Tetragonal InB2AlN4 from first principles

InB2AlN4 was built from ScGa2AlN4 (I-4; itself made from InAlN2 by substitution) by replacing Sc by In, then replacing Ga by B.

We optimised the atoms and lattice with plane-wave HSE06 in our DFT code, keeping the symmetry. We then ran RPA@r2SCAN (VASP) on the result. For comparison we relaxed it with r2SCAN (our DFT code).

Computing times, on virtual CPUs of a shared AMD EPYC server
Method | k-points | One run
HSE06 (our DFT code) | 8×8×8 | 63 s on 2 CPUs
r2SCAN (our DFT code) | 8×8×8 | 37 s on 1 CPU
G0W0@PBE (VASP) | 5×5×5 | not given
evGW@r2SCAN (VASP) | 4×4×4 | not given
RPA@r2SCAN (VASP) | n/a | not given
One run is the wall time to compute the 8-atom cell from scratch, at fixed geometry with those k-points, plus any analysis of its bands, orbitals and charges, which differs between methods. The RPA's time for a cell covers about twenty starts of its program, on the primitive cell and several k-meshes, which count as one run.

The RPA's numerical error is about 5 meV per atom in a crystal with a clear gap and 15 in one without, or at times three times that, so it doesn't resolve smaller differences.

Property | Method and value
Band gap (eV) | HSE06 gives 4.21, r2SCAN gives 3.58
Formation energy (eV/atom) | HSE06 gives −0.646, r2SCAN gives −0.738, RPA@r2SCAN gives −0.708
Volume per atom (Å³) | HSE06 gives 8.71, r2SCAN gives 8.80
Harmonic-mean electron mass (m_e) | r2SCAN gives 0.741

In HSE06 the gap is indirect. evGW@r2SCAN tends to overestimate gaps. The self-consistent evGW@r2SCAN in the program VASP gives a band gap of 4.48 eV. The cohesive energies that follow leave out zero-point motion and spin-orbit coupling. Auxiliary-field quantum Monte Carlo (AFQMC, in our DFT code with VASP) gives a cohesive energy of 5.46 ± 0.07 eV/atom at the HSE06 geometry, while PBEsol gives 5.93, r2SCAN gives 5.41, Hartree-Fock gives 3.27 and the RPA on Hartree-Fock's orbitals gives 5.04.

At 0 K, HSE06 finds no imaginary vibration at the zone centre.

The crystal is tetragonal (I-4). Its primitive cell in POSCAR format:
InB2AlN4
1.0
-2.1388 2.1388 3.81
2.1388 -2.1388 3.81
2.1388 2.1388 -3.81
N Al In B
4 1 1 2
Direct
0.5562 0.115 0.9036
0.2114 0.6525 0.0964
0.3475 0.4438 0.5589
0.885 0.7886 0.4411
0 0 0
0.75 0.25 0.5
0.25 0.75 0.5
0.5 0.5 0

Al has 4 N at 1.93 Å; In has 4 N at 2.08 Å; B has 4 N at 1.60 to 1.63 Å.